RhAuBi4 (I422)

RhAuBi4 was derived from RhAuPb4 (I422; itself made from RhPb2 by substitution) by replacing Pb by Bi.

We optimised the atoms and lattice with plane-wave PBEsol in GPAW, keeping the symmetry. For comparison we relaxed it with the machine-learned potential MACE-MPA-0.

Computing times, on virtual CPUs of a shared server
Method | k-points | One run
PBEsol (GPAW) | 8×8×8 | 2.4 min on 2 CPUs
SCAN (VASP) | 8×8×8 | not given
MACE-MPA-0 | n/a | under 1 s on 1 CPU
One run is the wall time to compute the 6-atom cell from scratch, at fixed geometry with those k-points, plus any analysis of its bands, orbitals and charges, which differs between methods.

The density of states is a broadened average over interpolated bands, and can be 20% or more from the value at the Fermi level itself.

Formation energy (eV/atom): PBEsol gives −0.051, MACE-MPA-0 gives −0.035
Volume per atom (Å³): PBEsol gives 24.21, MACE-MPA-0 gives 25.46
Bulk modulus (GPa): MACE-MPA-0 gives 71
Density of states at E_F (states/eV per atom): PBEsol gives 0.53
Highest phonon at Γ (cm⁻¹): MACE-MPA-0 gives 99

It has no band gap in PBEsol, and the states at the Fermi level are mainly Rh d and Bi p. Local-orbital PBE in the program CP2K disagrees on the highest TO phonon at Γ, giving 124 cm⁻¹.

At 0 K, local-orbital PBE in the program CP2K finds no imaginary vibration at the zone centre, though MACE-MPA-0 finds a vibration that is very soft or unstable.

The crystal is tetragonal, I422 (No. 97), with a = 7.068 Å, c = 5.815 Å. Its sites are Rh 2a (0, 0, 0); Au 2b (0, 0, 1/2); Bi 8j (0.336, 0.164, 1/4).